Relaxed structures: PbAg2C2O6

In PbAg2C2O6, every Pb atom was replaced by Zn, Sr, Cd or Ba. Each began in the structure of PbAg2C2O6, and the atoms and the lattice relaxed within its symmetry.

ZnAg2C2O6 (P-3), unstable to distortion according to a learned potential, relaxed in rev-vdW-DF2 (VASP):
{"group": "P-3", "cell": {"a": 5.106, "c": 5.92}, "sites": [["Ag", "2d", "1/3", "2/3", 0.3113], ["C", "2d", "1/3", "2/3", 0.7982], ["O", "6g", 0.1209, 0.384, 0.793], ["Zn", "1a", 0, 0, 0]]}

SrAg2C2O6 (P-3), unstable to distortion according to a learned potential, relaxed in rev-vdW-DF2 (VASP):
{"group": "P-3", "cell": {"a": 5.462, "c": 6.123}, "sites": [["Ag", "2d", "1/3", "2/3", 0.2849], ["C", "2d", "1/3", "2/3", 0.7597], ["O", "6g", 0.1156, 0.4126, 0.7601], ["Sr", "1a", 0, 0, 0]]}

CdAg2C2O6 (P-3), unstable to distortion according to a learned potential, relaxed in rev-vdW-DF2 (VASP):
{"group": "P-3", "cell": {"a": 5.304, "c": 5.964}, "sites": [["Ag", "2d", "1/3", "2/3", 0.2904], ["C", "2d", "1/3", "2/3", 0.7779], ["Cd", "1a", 0, 0, 0], ["O", "6g", 0.1185, 0.3994, 0.7742]]}

BaAg2C2O6 (P-3), unstable to distortion according to a learned potential, relaxed in rev-vdW-DF2 (VASP):
{"group": "P-3", "cell": {"a": 5.56, "c": 6.356}, "sites": [["Ag", "2d", "1/3", "2/3", 0.2897], ["Ba", "1a", 0, 0, 0], ["C", "2d", "1/3", "2/3", 0.7468], ["O", "6g", 0.1106, 0.4231, 0.748]]}

BaAg2C2O6 (P-3), held on the lattice of PbAg2C2O6, relaxed in r2SCAN+rVV10 (VASP):
{"group": "P-3", "cell": {"a": 5.473, "c": 5.955}, "sites": [["Ag", "2d", "1/3", "2/3", 0.2834], ["Ba", "1a", 0, 0, 0], ["C", "2d", "1/3", "2/3", 0.7343], ["O", "6g", 0.1111, 0.4196, 0.7349]]}

BaAg2C2O6 (P-3), held on the lattice of PbAg2C2O6, relaxed in rev-vdW-DF2 (VASP):
{"group": "P-3", "cell": {"a": 5.479, "c": 6.171}, "sites": [["Ag", "2d", "1/3", "2/3", 0.2877], ["Ba", "1a", 0, 0, 0], ["C", "2d", "1/3", "2/3", 0.7371], ["O", "6g", 0.1109, 0.4177, 0.7382]]}
